Computed properties of ScAgO3 (Pm-3m)

This crystal was modelled from LaAgO3 (R3c) by relaxing it anew from a structure of space group Pm-3m, then replacing La by Sc.

Method
Structure relaxed by PBEsol in the program VASP. Relaxed separately: the machine-learned potential MACE-MPA-0.

Computing times, on virtual CPUs of a shared server
Method | k-points | One run
PBEsol (VASP) | 10×10×10 | 38 s on 1 CPU
LAK (VASP) | 10×10×10 | 2.8 min on 1 CPU
MACE-MPA-0 | n/a | under 1 s on 1 CPU
One run is the wall time to compute the 5-atom cell from scratch, at fixed geometry with those k-points, plus any analysis of its bands, orbitals and charges, which differs between methods.

A machine-learned potential finds that this structure, once disturbed, distorts and gains at least 846 meV per atom. The density of states is a broadened average over interpolated bands, and can be 20% or more from the value at the Fermi level itself. The orbitals' densities at the program's own Fermi level add up to more than the PBEsol density of states. Two such values in three are over 10% too low, and some by half. PBEsol: This metal's shear constants change too much with the k-mesh or smearing to give.

Structure
The crystal is cubic (Pm-3m). Its primitive cell in POSCAR format:
ScAgO3
1.0
3.9403 0 0
0 3.9403 0
0 0 3.9403
O Ag Sc
3 1 1
Direct
0.5 0 0
0 0.5 0
0 0 0.5
0 0 0
0.5 0.5 0.5

Properties
Property | PBEsol | MACE-MPA-0
Formation energy (eV/atom) | −0.888 | −0.864
Volume per atom (Å³) | 12.24 | 12.86
Bulk modulus (GPa) | 165 | 140
Density of states at E_F (states/eV per atom) | 0.26 | n/a
Highest phonon at Γ (cm⁻¹) | 805 | 752

It has no band gap in PBEsol, and the states at the Fermi level are mainly Sc d, Ag d and O p.

Stability
At 0 K, PBEsol finds it unstable, with imaginary vibration at the zone centre (down to 287i cm⁻¹).